Computed properties of RuPd2Si6 (Immm)

This crystal was modelled from RuNi2Si6 (Immm; itself made from NiSi2 by substitution) by replacing Ni by Pd.

We optimised the atoms and lattice with plane-wave PBE, keeping the symmetry. For comparison we relaxed it with the machine-learned potential MACE-MPA-0 and r2SCAN.

Computing times, on virtual CPUs of a shared Intel Xeon (Granite Rapids) server
Method | k-points | One run
PBE | 8×8×8 | 96 s on 1 CPU
r2SCAN | 8×8×8 | 3.2 min on 1 CPU
MACE-MPA-0 | n/a | under 1 s on 1 CPU
One run is the wall time to compute the 9-atom cell from scratch, at fixed geometry with those k-points, plus any analysis of its bands, orbitals and charges, which differs between methods.

The density of states is a broadened average over interpolated bands, and can be 20% or more from the value at the Fermi level itself.

data_RuPd2Si6
_symmetry_space_group_name_H-M 'Immm'
_symmetry_Int_Tables_number 71
_cell_length_a 4.055
_cell_length_b 5.761
_cell_length_c 12.171
_cell_angle_alpha 90
_cell_angle_beta 90
_cell_angle_gamma 90
loop_
_atom_site_label
_atom_site_fract_x
_atom_site_fract_y
_atom_site_fract_z
Si1 0 0.2478 0.3372
Si2 0 0.2565 0
Pd1 0 0 0.1677
Ru1 0 0 0.5

Method | Formation energy (eV/atom) | Volume per atom (Å³) | Density of states at E_F (states/eV per atom) | Highest phonon at Γ (cm⁻¹)
PBE | −0.275 | 15.80 | 0.26 | 341
MACE-MPA-0 | −0.257 | 15.88 | n/a | 333
r2SCAN | −0.257 | 15.43 | 0.22 | n/a

It has no band gap in PBE.

At 0 K, PBE finds no imaginary vibration at the zone centre, though MACE-MPA-0 finds it unstable against strain.